Crystal record: Ta2MoPd (Fm-3m)

Ta2MoPd was derived from Hf2MoPd (Fm-3m) by replacing Hf by Ta.

r2SCAN: meta-GGA DFT (our DFT code), gave the structure
PBEsol: plane-wave DFT (our DFT code), relaxed for itself

Computing times, on virtual CPUs of a shared AMD EPYC server
Method | k-points | One run
r2SCAN (our DFT code) | 9×9×9 | 18 s on 1 CPU
PBEsol (our DFT code) | 9×9×9 | 10 s on 1 CPU
OFR2 (VASP) | 9×9×9 | not given
MS2 (VASP) | 9×9×9 | not given
HSE06 (our DFT code) | 7×7×7 | 34 s on 2 CPUs
RPA@r2SCAN (VASP) | n/a | not given
One run is the wall time to compute the 4-atom cell from scratch, at fixed geometry with those k-points, plus any analysis of its bands, orbitals and charges, which differs between methods. The RPA's time for a cell covers about twenty starts of its program, on the primitive cell and several k-meshes, which count as one run.

The plasma energy is the unscreened one, from the bands' slopes on the Fermi surface, which was sampled on a fine grid of its own, and not on the k-mesh. It is not the plasmon's energy, which is shifted by transitions between bands. Among metals that have been measured, Drude fits to optical data mostly come within 10% of such values for simple and noble metals. They are up to about 40% lower for transition metals and their compounds, and lower still for strongly correlated ones. Spin-orbit coupling can matter with Ta: in tests on metals with 5d elements, it lowered the plasma energy by 5% typically and 17% at most. The product ρλ of resistivity and mean free path follows from the Fermi surface alone, which was sampled on a fine grid of its own, and not on the k-mesh. It assumes one mean free path λ for all electrons, and gives neither ρ nor λ by itself. The smaller it is, the less resistivity a thin film's or wire's surfaces add. As a guide to real films it is rough: among metals that have been measured, fits to resistivity against thickness match it for some, and are larger for most, at times tenfold. Spin-orbit coupling can matter with Ta: in tests on W and Pt, it raised ρλ by 10 to 25%.

Formation energy (eV/atom): r2SCAN gives −0.116, PBEsol gives −0.125
Volume per atom (Å³): r2SCAN gives 16.57, PBEsol gives 16.27
Drude plasma energy (mean over directions), in eV: r2SCAN gives 5.70, PBEsol gives 5.79
Resistivity times mean free path, ρλ (mean over directions), in 10⁻¹⁶ Ω m²: r2SCAN gives 6.8, PBEsol gives 6.6

It has no band gap in r2SCAN. It has none in HSE06 either.

At 0 K, PBEsol finds an imaginary vibration in a supercell of 256 atoms, which may only come from too few k-points, though LDA in the program VASP finds no imaginary vibration at the zone centre. The RPA's numerical error is about 5 meV per atom in a crystal with a clear gap and 15 in one without, or at times three times that, so it doesn't resolve smaller differences. In RPA@r2SCAN (VASP), at the r2SCAN geometry, this crystal's formation energy from the elements is −0.106 eV/atom.

data_Ta2MoPd
_symmetry_space_group_name_H-M 'Fm-3m'
_symmetry_Int_Tables_number 225
_cell_length_a 6.425
_cell_length_b 6.425
_cell_length_c 6.425
_cell_angle_alpha 90
_cell_angle_beta 90
_cell_angle_gamma 90
loop_
_atom_site_label
_atom_site_fract_x
_atom_site_fract_y
_atom_site_fract_z
Mo1 0 0 0
Pd1 0 0 0.5
Ta1 0.25 0.25 0.25